Relaxed structures: BaSrAsI

Biaxial strain was applied to BaSrAsI in the (11-20) plane. Positive strain is tensile. The atoms and the rest of the lattice relaxed, so that the only stress is the imposed one.

BaSrAsI (R3m), relaxed in vdW-DF2 (VASP):
{"group": "R3m", "cell": {"a": 4.824, "c": 24.807}, "sites": [["As", "3a", 0, 0, 0.7425], ["Ba", "3a", 0, 0, 0.0046], ["I", "3a", 0, 0, 0.2338], ["Sr", "3a", 0, 0, 0.4716]]}

BaSrAsI (R3m), -1.6% biaxial strain in the (11-20) plane, relaxed in HSE06 (our DFT code):
{"group": "Cm", "cell": {"a": 8.053, "b": 4.773, "c": 8.42, "beta": 108.59}, "sites": [["As", "2a", 0.2417, 0.5, 0.2264], ["Ba", "2a", 0.0055, 0, 0.0131], ["I", "2a", 0.2346, 0, 0.7013], ["Sr", "2a", 0.4706, 0, 0.4164]]}

BaSrAsI (R3m), -1.6% biaxial strain in the (11-20) plane, relaxed in PBEsol (GPAW):
{"group": "Cm", "cell": {"a": 7.95, "b": 4.715, "c": 8.278, "beta": 108.67}, "sites": [["As", "2a", 0.2419, 0.5, 0.227], ["Ba", "2a", 0.0046, 0, 0.0098], ["I", "2a", 0.234, 0, 0.7003], ["Sr", "2a", 0.4719, 0, 0.4201]]}

BaSrAsI (R3m), -1.6% biaxial strain in the (11-20) plane, relaxed in r2SCAN (our DFT code):
{"group": "Cm", "cell": {"a": 8.052, "b": 4.773, "c": 8.409, "beta": 108.61}, "sites": [["As", "2a", 0.2419, 0.5, 0.227], ["Ba", "2a", 0.0052, 0, 0.0122], ["I", "2a", 0.2343, 0, 0.7007], ["Sr", "2a", 0.471, 0, 0.4172]]}

BaSrAsI (R3m), -1.6% biaxial strain in the (11-20) plane, relaxed in LDA (VASP):
{"group": "Cm", "cell": {"a": 7.849, "b": 4.658, "c": 8.135, "beta": 108.76}, "sites": [["As", "2a", 0.2419, 0.5, 0.2269], ["Ba", "2a", 0.004, 0, 0.0078], ["I", "2a", 0.2338, 0, 0.7001], ["Sr", "2a", 0.4727, 0, 0.4224]]}

BaSrAsI (R3m), -1.6% biaxial strain in the (11-20) plane, relaxed in vdW-DF2 (VASP):
{"group": "Cm", "cell": {"a": 8.222, "b": 4.874, "c": 8.586, "beta": 108.61}, "sites": [["As", "2a", 0.2421, 0.5, 0.2276], ["Ba", "2a", 0.005, 0, 0.0122], ["I", "2a", 0.2346, 0, 0.7011], ["Sr", "2a", 0.4708, 0, 0.4163]]}

BaSrAsI (R3m), -0.8% biaxial strain in the (11-20) plane, relaxed in HSE06 (our DFT code):
{"group": "Cm", "cell": {"a": 8.119, "b": 4.749, "c": 8.488, "beta": 108.59}, "sites": [["As", "2a", 0.2419, 0.5, 0.2263], ["Ba", "2a", 0.0052, 0, 0.014], ["I", "2a", 0.2342, 0, 0.7014], ["Sr", "2a", 0.4711, 0, 0.4155]]}

BaSrAsI (R3m), -0.8% biaxial strain in the (11-20) plane, relaxed in PBEsol (GPAW):
{"group": "Cm", "cell": {"a": 8.014, "b": 4.689, "c": 8.346, "beta": 108.67}, "sites": [["As", "2a", 0.2421, 0.5, 0.2269], ["Ba", "2a", 0.0042, 0, 0.0106], ["I", "2a", 0.2338, 0, 0.7004], ["Sr", "2a", 0.4723, 0, 0.4193]]}

BaSrAsI (R3m), -0.8% biaxial strain in the (11-20) plane, relaxed in r2SCAN (our DFT code):
{"group": "Cm", "cell": {"a": 8.117, "b": 4.748, "c": 8.477, "beta": 108.61}, "sites": [["As", "2a", 0.2421, 0.5, 0.2269], ["Ba", "2a", 0.0049, 0, 0.0131], ["I", "2a", 0.234, 0, 0.7008], ["Sr", "2a", 0.4714, 0, 0.4164]]}

BaSrAsI (R3m), -0.8% biaxial strain in the (11-20) plane, relaxed in LDA (VASP):
{"group": "Cm", "cell": {"a": 7.913, "b": 4.632, "c": 8.201, "beta": 108.76}, "sites": [["As", "2a", 0.2421, 0.5, 0.2268], ["Ba", "2a", 0.0036, 0, 0.0086], ["I", "2a", 0.2336, 0, 0.7002], ["Sr", "2a", 0.4731, 0, 0.4216]]}

BaSrAsI (R3m), -0.8% biaxial strain in the (11-20) plane, relaxed in vdW-DF2 (VASP):
{"group": "Cm", "cell": {"a": 8.288, "b": 4.848, "c": 8.656, "beta": 108.61}, "sites": [["As", "2a", 0.2423, 0.5, 0.2275], ["Ba", "2a", 0.0048, 0, 0.0129], ["I", "2a", 0.2342, 0, 0.7013], ["Sr", "2a", 0.4712, 0, 0.4155]]}

BaSrAsI (R3m), +0.8% biaxial strain in the (11-20) plane, relaxed in HSE06 (our DFT code):
{"group": "Cm", "cell": {"a": 8.25, "b": 4.703, "c": 8.625, "beta": 108.59}, "sites": [["As", "2a", 0.2577, 0, 0.7739], ["Ba", "2a", 0.4952, 0.5, 0.9842], ["I", "2a", 0.2667, 0.5, 0.2984], ["Sr", "2a", 0.028, 0.5, 0.5863]]}

BaSrAsI (R3m), +0.8% biaxial strain in the (11-20) plane, relaxed in PBEsol (GPAW):
{"group": "Cm", "cell": {"a": 8.143, "b": 4.64, "c": 8.48, "beta": 108.67}, "sites": [["As", "2a", 0.2425, 0.5, 0.2266], ["Ba", "2a", 0.0035, 0, 0.0124], ["I", "2a", 0.2331, 0, 0.7006], ["Sr", "2a", 0.4733, 0, 0.4176]]}

BaSrAsI (R3m), +0.8% biaxial strain in the (11-20) plane, relaxed in r2SCAN (our DFT code):
{"group": "Cm", "cell": {"a": 8.248, "b": 4.702, "c": 8.614, "beta": 108.61}, "sites": [["As", "2a", 0.2575, 0, 0.7733], ["Ba", "2a", 0.4955, 0.5, 0.9852], ["I", "2a", 0.2668, 0.5, 0.299], ["Sr", "2a", 0.0277, 0.5, 0.5853]]}

BaSrAsI (R3m), +0.8% biaxial strain in the (11-20) plane, relaxed in LDA (VASP):
{"group": "Cm", "cell": {"a": 8.041, "b": 4.581, "c": 8.333, "beta": 108.76}, "sites": [["As", "2a", 0.2424, 0.5, 0.2265], ["Ba", "2a", 0.0028, 0, 0.0104], ["I", "2a", 0.2331, 0, 0.7003], ["Sr", "2a", 0.4741, 0, 0.42]]}

BaSrAsI (R3m), +0.8% biaxial strain in the (11-20) plane, relaxed in vdW-DF2 (VASP):
{"group": "Cm", "cell": {"a": 8.422, "b": 4.8, "c": 8.795, "beta": 108.61}, "sites": [["As", "2a", 0.2573, 0, 0.7727], ["Ba", "2a", 0.4956, 0.5, 0.9855], ["I", "2a", 0.2667, 0.5, 0.2984], ["Sr", "2a", 0.028, 0.5, 0.5862]]}

BaSrAsI (R3m), +1.6% biaxial strain in the (11-20) plane, relaxed in HSE06 (our DFT code):
{"group": "Cm", "cell": {"a": 8.315, "b": 4.681, "c": 8.694, "beta": 108.59}, "sites": [["As", "2a", 0.2426, 0.5, 0.2259], ["Ba", "2a", 0.0047, 0, 0.0167], ["I", "2a", 0.2327, 0, 0.7018], ["Sr", "2a", 0.4725, 0, 0.4128]]}

BaSrAsI (R3m), +1.6% biaxial strain in the (11-20) plane, relaxed in PBEsol (GPAW):
{"group": "Cm", "cell": {"a": 8.208, "b": 4.617, "c": 8.547, "beta": 108.67}, "sites": [["As", "2a", 0.2573, 0, 0.7735], ["Ba", "2a", 0.4967, 0.5, 0.9867], ["I", "2a", 0.2673, 0.5, 0.2993], ["Sr", "2a", 0.0262, 0.5, 0.5833]]}

BaSrAsI (R3m), +1.6% biaxial strain in the (11-20) plane, relaxed in r2SCAN (our DFT code):
{"group": "Cm", "cell": {"a": 8.314, "b": 4.68, "c": 8.682, "beta": 108.61}, "sites": [["As", "2a", 0.2427, 0.5, 0.2265], ["Ba", "2a", 0.0043, 0, 0.0157], ["I", "2a", 0.2326, 0, 0.7012], ["Sr", "2a", 0.4727, 0, 0.4138]]}

BaSrAsI (R3m), +1.6% biaxial strain in the (11-20) plane, relaxed in LDA (VASP):
{"group": "Cm", "cell": {"a": 8.105, "b": 4.556, "c": 8.4, "beta": 108.76}, "sites": [["As", "2a", 0.2574, 0, 0.7736], ["Ba", "2a", 0.4976, 0.5, 0.9887], ["I", "2a", 0.2672, 0.5, 0.2995], ["Sr", "2a", 0.0254, 0.5, 0.5809]]}

BaSrAsI (R3m), +1.6% biaxial strain in the (11-20) plane, relaxed in vdW-DF2 (VASP):
{"group": "Cm", "cell": {"a": 8.489, "b": 4.778, "c": 8.865, "beta": 108.61}, "sites": [["As", "2a", 0.243, 0.5, 0.2271], ["Ba", "2a", 0.0044, 0, 0.0153], ["I", "2a", 0.2327, 0, 0.7019], ["Sr", "2a", 0.4724, 0, 0.4129]]}

BaSrAsI (R3m), +1.6% biaxial strain in the (11-20) plane, other dimensions held, relaxed in HSE06 (our DFT code):
{"group": "Cm", "cell": {"a": 8.315, "b": 4.725, "c": 8.694, "beta": 108.59}, "sites": [["As", "2a", 0.2577, 0, 0.7741], ["Ba", "2a", 0.4948, 0.5, 0.9829], ["I", "2a", 0.2669, 0.5, 0.298], ["Sr", "2a", 0.0283, 0.5, 0.5878]]}

BaSrAsI (R3m), +1.6% biaxial strain in the (11-20) plane, other dimensions held, relaxed in PBEsol (GPAW):
{"group": "Cm", "cell": {"a": 8.208, "b": 4.664, "c": 8.547, "beta": 108.67}, "sites": [["As", "2a", 0.2575, 0, 0.7736], ["Ba", "2a", 0.4961, 0.5, 0.9862], ["I", "2a", 0.2669, 0.5, 0.2991], ["Sr", "2a", 0.027, 0.5, 0.5839]]}

BaSrAsI (R3m), +1.6% biaxial strain in the (11-20) plane, other dimensions held, relaxed in r2SCAN (our DFT code):
{"group": "Cm", "cell": {"a": 8.314, "b": 4.724, "c": 8.682, "beta": 108.61}, "sites": [["As", "2a", 0.2425, 0.5, 0.2265], ["Ba", "2a", 0.0048, 0, 0.0161], ["I", "2a", 0.233, 0, 0.7014], ["Sr", "2a", 0.472, 0, 0.4132]]}

BaSrAsI (R3m), +1.6% biaxial strain in the (11-20) plane, other dimensions held, relaxed in LDA (VASP):
{"group": "Cm", "cell": {"a": 8.105, "b": 4.606, "c": 8.4, "beta": 108.76}, "sites": [["As", "2a", 0.2424, 0.5, 0.2263], ["Ba", "2a", 0.0032, 0, 0.0117], ["I", "2a", 0.2331, 0, 0.7007], ["Sr", "2a", 0.4738, 0, 0.4185]]}

BaSrAsI (R3m), +1.6% biaxial strain in the (11-20) plane, other dimensions held, relaxed in vdW-DF2 (VASP):
{"group": "Cm", "cell": {"a": 8.489, "b": 4.824, "c": 8.865, "beta": 108.61}, "sites": [["As", "2a", 0.2427, 0.5, 0.2271], ["Ba", "2a", 0.0048, 0, 0.0156], ["I", "2a", 0.2332, 0, 0.7021], ["Sr", "2a", 0.4717, 0, 0.4124]]}
